Monoclinic SrCaAs4O8 from first principles

This crystal was derived from SrBi2O4 (C2/m) by replacing 50% of the Sr by Ba in an ordered pattern, then replacing Ba by Ca, then replacing Bi by As.

How was it computed?
r2SCAN+D3(BJ): meta-GGA DFT (VASP), gave the structure
HSE06+D3(BJ): hybrid DFT (VASP), at the r2SCAN+D3(BJ) geometry

Computing times, on virtual CPUs of a shared Intel Xeon server
Method | k-points | One run
r2SCAN+D3(BJ) (VASP) | 7×5×7 | 5.3 min on 4 CPUs
SCAN+rVV10 (VASP) | 7×5×7 | 12 min on 2 CPUs
mBJ (VASP) | 7×5×7 | 12 min on 2 CPUs
HSE06+D3(BJ) (VASP) | 4×3×4 | 20 min on 16 CPUs
One run is the wall time to compute the 14-atom cell from scratch, at fixed geometry with those k-points, plus any analysis of its bands, orbitals and charges, which differs between methods.

A machine-learned potential finds that this structure, once disturbed, distorts and gains at least 24 meV per atom. Optical values are for the mean permittivity over polarisations, from direct transitions, broadened by 0.1 eV or more, and lack excitons, local fields and phonons. They have a k-mesh of their own (10×8×10), which can leave them a few per cent off. For HSE06+D3(BJ) they come from the transitions of r2SCAN+D3(BJ), all moved by the difference between the direct gaps, which can jump by a few tenths of an eV where that gap changes its k-point or its bands. The onset of absorption is not the band gap. In tests on known crystals, it was typically 23% too low in PBEsol and 8% too low in r2SCAN, but 9% too high with the hybrid HSE06.

Where are the atoms?
The crystal is monoclinic (Cm). Its primitive cell in extended XYZ format, in Å:
14
Lattice="0 4.068 0 -0.7913 0 6.1359 9.0313 -2.034 -0.3717" pbc="T T T"
O 1.664 0 1.015
O 6.568 2.034 4.774
O 2.726 0 5.213
O 5.513 2.034 0.697
O 5.233 0 3.494
O 3.098 2.034 2.099
O 7.172 0 -0.079
O 0.947 2.034 5.826
Ca 4.329 0 1.346
Sr 3.943 2.034 4.4
As 0.989 0 5.324
As 7.236 2.034 0.479
As 6.797 0 4.262
As 1.466 2.034 1.499

What does the calculation predict?
Property | Method and value
Band gap (eV) | r2SCAN+D3(BJ) gives 3.88, HSE06+D3(BJ) gives 4.76
Formation energy (eV/atom) | r2SCAN+D3(BJ) gives −1.974
Volume per atom (Å³) | r2SCAN+D3(BJ) gives 16.02
Onset of strong absorption (10 per μm), in eV | r2SCAN+D3(BJ) gives 4.15, HSE06+D3(BJ) gives 4.98

In r2SCAN+D3(BJ) the gap is indirect; the valence edge is mainly O p; the conduction edge is mainly O p and As p.

What is known of its stability?
At 0 K, the machine-learned potential MACE-MPA-0+D3(BJ) finds it unstable, with imaginary vibration at the zone centre (down to 233i cm⁻¹).